Relaxed structures: HfTaGe

In HfTaGe, a fraction x of the Hf atoms was replaced by Ti. Every composition used one cell of 12 atoms with 4 of these sites, and the atoms and the lattice relaxed.

HfTaGe (P4/nmm), relaxed in mBEEF (VASP):
{"group": "P4/nmm", "origin": 2, "cell": {"a": 3.793, "c": 7.361}, "sites": [["Ge", "2c", 0.25, 0.25, 0.2651], ["Hf", "2c", 0.25, 0.25, 0.6379], ["Ta", "2a", 0.25, 0.75, 0]]}

HfTaGe (P4/nmm), relaxed in HSE06 (our DFT code):
{"group": "P4/nmm", "origin": 2, "cell": {"a": 3.833, "c": 7.453}, "sites": [["Ge", "2c", 0.25, 0.25, 0.2635], ["Hf", "2c", 0.25, 0.25, 0.6371], ["Ta", "2a", 0.25, 0.75, 0]]}

HfTaGe (P4/nmm), relaxed in HISS (our DFT code):
{"group": "P4/nmm", "origin": 2, "cell": {"a": 3.824, "c": 7.431}, "sites": [["Ge", "2c", 0.25, 0.25, 0.7373], ["Hf", "2c", 0.25, 0.25, 0.363], ["Ta", "2a", 0.25, 0.75, 0]]}

Hf3TiTa4Ge4 (I4mm), relaxed in PBEsol (our DFT code):
{"group": "I4mm", "cell": {"a": 5.364, "c": 14.688}, "sites": [["Ge", "2a", 0, 0, 0.1137], ["Ge", "2a", 0, 0, 0.6168], ["Ge", "4b", 0, 0.5, 0.3845], ["Hf", "2a", 0, 0, 0.4309], ["Hf", "4b", 0, 0.5, 0.0691], ["Ta", "8c", 0.2498, 0.2498, 0.2504], ["Ti", "2a", 0, 0, 0.9299]]}

Hf3TiTa4Ge4 (I4mm), relaxed in r2SCAN+SOC (our DFT code):
{"group": "I4mm", "cell": {"a": 5.4, "c": 14.757}, "sites": [["Ge", "2a", 0, 0, 0.1144], ["Ge", "2a", 0, 0, 0.6171], ["Ge", "4b", 0, 0.5, 0.3841], ["Hf", "2a", 0, 0, 0.4307], ["Hf", "4b", 0, 0.5, 0.0691], ["Ta", "8c", 0.2498, 0.2498, 0.2504], ["Ti", "2a", 0, 0, 0.93]]}

HfTiTa2Ge2 (P4mm), relaxed in r2SCAN (our DFT code):
{"group": "P4mm", "cell": {"a": 3.804, "c": 7.325}, "sites": [["Ge", "1a", 0, 0, 0.2719], ["Ge", "1b", 0.5, 0.5, 0.7289], ["Hf", "1b", 0.5, 0.5, 0.362], ["Ta", "2c", 0, 0.5, 0.9982], ["Ti", "1a", 0, 0, 0.6408]]}

HfTiTa2Ge2 (P4mm), relaxed in PBEsol (our DFT code):
{"group": "P4mm", "cell": {"a": 3.777, "c": 7.287}, "sites": [["Ge", "1a", 0, 0, 0.273], ["Ge", "1b", 0.5, 0.5, 0.7282], ["Hf", "1b", 0.5, 0.5, 0.3618], ["Ta", "2c", 0, 0.5, 0.9983], ["Ti", "1a", 0, 0, 0.6403]]}

HfTiTa2Ge2 (P4mm), relaxed in r2SCAN+SOC (our DFT code):
{"group": "P4mm", "cell": {"a": 3.804, "c": 7.318}, "sites": [["Ge", "1a", 0, 0, 0.2719], ["Ge", "1b", 0.5, 0.5, 0.7289], ["Hf", "1b", 0.5, 0.5, 0.3618], ["Ta", "2c", 0, 0.5, 0.9983], ["Ti", "1a", 0, 0, 0.6408]]}

HfTiTa2Ge2 (P4mm), relaxed in mBEEF (VASP):
{"group": "P4mm", "cell": {"a": 3.762, "c": 7.263}, "sites": [["Ge", "1a", 0, 0, 0.2757], ["Ge", "1b", 0.5, 0.5, 0.7251], ["Hf", "1b", 0.5, 0.5, 0.3612], ["Ta", "2c", 0, 0.5, 0.9983], ["Ti", "1a", 0, 0, 0.6413]]}

HfTiTa2Ge2 (P4mm), relaxed in HSE06 (our DFT code):
{"group": "P4mm", "cell": {"a": 3.802, "c": 7.32}, "sites": [["Ge", "1a", 0, 0, 0.2704], ["Ge", "1b", 0.5, 0.5, 0.7299], ["Hf", "1b", 0.5, 0.5, 0.3636], ["Ta", "2c", 0, 0.5, 0.9979], ["Ti", "1a", 0, 0, 0.6403]]}

HfTiTa2Ge2 (P4mm), relaxed in HISS (our DFT code):
{"group": "P4mm", "cell": {"a": 3.794, "c": 7.286}, "sites": [["Ge", "1a", 0, 0, 0.2697], ["Ge", "1b", 0.5, 0.5, 0.7302], ["Hf", "1b", 0.5, 0.5, 0.3639], ["Ta", "2c", 0, 0.5, 0.9977], ["Ti", "1a", 0, 0, 0.6408]]}

HfTi3Ta4Ge4 (I4mm), relaxed in PBEsol (our DFT code):
{"group": "I4mm", "cell": {"a": 5.318, "c": 14.449}, "sites": [["Ge", "2a", 0, 0, 0.11], ["Ge", "2a", 0, 0, 0.6141], ["Ge", "4b", 0, 0.5, 0.3883], ["Hf", "2a", 0, 0, 0.4308], ["Ta", "8c", 0.2497, 0.2497, 0.2495], ["Ti", "2a", 0, 0, 0.9292], ["Ti", "4b", 0, 0.5, 0.0705]]}

HfTi3Ta4Ge4 (I4mm), relaxed in r2SCAN+SOC (our DFT code):
{"group": "I4mm", "cell": {"a": 5.357, "c": 14.506}, "sites": [["Ge", "2a", 0, 0, 0.1106], ["Ge", "2a", 0, 0, 0.6144], ["Ge", "4b", 0, 0.5, 0.3878], ["Hf", "2a", 0, 0, 0.4307], ["Ta", "8c", 0.2497, 0.2497, 0.2495], ["Ti", "2a", 0, 0, 0.9293], ["Ti", "4b", 0, 0.5, 0.0707]]}

TiTaGe (P4/nmm), relaxed in r2SCAN (our DFT code):
{"group": "P4/nmm", "origin": 2, "cell": {"a": 3.77, "c": 7.187}, "sites": [["Ge", "2c", 0.25, 0.25, 0.2794], ["Ta", "2a", 0.25, 0.75, 0], ["Ti", "2c", 0.25, 0.25, 0.6418]]}

TiTaGe (P4/nmm), relaxed in PBEsol (our DFT code):
{"group": "P4/nmm", "origin": 2, "cell": {"a": 3.742, "c": 7.156}, "sites": [["Ge", "2c", 0.25, 0.25, 0.2804], ["Ta", "2a", 0.25, 0.75, 0], ["Ti", "2c", 0.25, 0.25, 0.6418]]}

TiTaGe (P4/nmm), relaxed in r2SCAN+SOC (our DFT code):
{"group": "P4/nmm", "origin": 2, "cell": {"a": 3.771, "c": 7.183}, "sites": [["Ge", "2c", 0.25, 0.25, 0.2792], ["Ta", "2a", 0.25, 0.75, 0], ["Ti", "2c", 0.25, 0.25, 0.6419]]}

TiTaGe (P4/nmm), relaxed in mBEEF (VASP):
{"group": "P4/nmm", "origin": 2, "cell": {"a": 3.736, "c": 7.153}, "sites": [["Ge", "2c", 0.25, 0.25, 0.7216], ["Ta", "2a", 0.25, 0.75, 0], ["Ti", "2c", 0.25, 0.25, 0.3584]]}

TiTaGe (P4/nmm), relaxed in HISS (our DFT code):
{"group": "P4/nmm", "origin": 2, "cell": {"a": 3.758, "c": 7.122}, "sites": [["Ge", "2c", 0.25, 0.25, 0.2786], ["Ta", "2a", 0.25, 0.75, 0], ["Ti", "2c", 0.25, 0.25, 0.6402]]}
